Crystal record: Cd4Sn3S5Se2 (R3m)

Cd4Sn3S5Se2 was modelled from Pb4Sn3S5Se2 (R3m; itself made from PbS by substitution) by replacing Pb by Cd.

How was it computed?
VASP relaxed the cell in PBE, with PBE PAW potentials (S, Se, Cd, Sn_d), a 500 eV cutoff, Gaussian smearing of 0.1 eV. A copy was also relaxed with the machine-learned potential SevenNet-l3i5.

Computing times, on virtual CPUs of a shared server
Method | k-points | One run
PBE (VASP) | 8×8×8 | 3.9 min on 8 CPUs
SevenNet-l3i5 | n/a | under 1 s on 1 CPU
One run is the wall time to compute the 14-atom cell from scratch, at fixed geometry with those k-points, plus any analysis of its bands, orbitals and charges, which differs between methods.

A machine-learned potential finds that this structure, once disturbed, distorts and gains at least 22 meV per atom. The formation energy's elemental references include the S8 molecule.

What does the calculation predict?
Property | Method and value
Formation energy (eV/atom) | PBE gives −0.448, SevenNet-l3i5 gives −0.450
Volume per atom (Å³) | PBE gives 23.40, SevenNet-l3i5 gives 23.37

It has no band gap in PBE. Local-orbital LDA in the program CP2K disagrees on the volume per atom, giving 21.72 Å³.

What is known of its stability?
At 0 K, SevenNet-l3i5 finds a vibration that is very soft or unstable.

Where are the atoms?
The crystal is trigonal (R3m). Its primitive cell in POSCAR format:
Cd4Sn3S5Se2
1.0
-2.0253 -3.5079 0
-4.0506 0 0
2.0253 1.1693 -23.0552
S Se Sn Cd
5 2 3 4
Direct
0.9267 0.9267 0.7802
0.2153 0.2153 0.6459
0.7844 0.7844 0.3533
0.0741 0.0741 0.2222
0.3576 0.3576 0.0727
0.6393 0.6393 0.9178
0.5028 0.5028 0.5083
0.9991 0.9991 0.9974
0.1429 0.1429 0.4286
0.7157 0.7157 0.147
0.2818 0.2818 0.8455
0.571 0.571 0.7129
0.8601 0.8601 0.5803
0.4293 0.4293 0.2878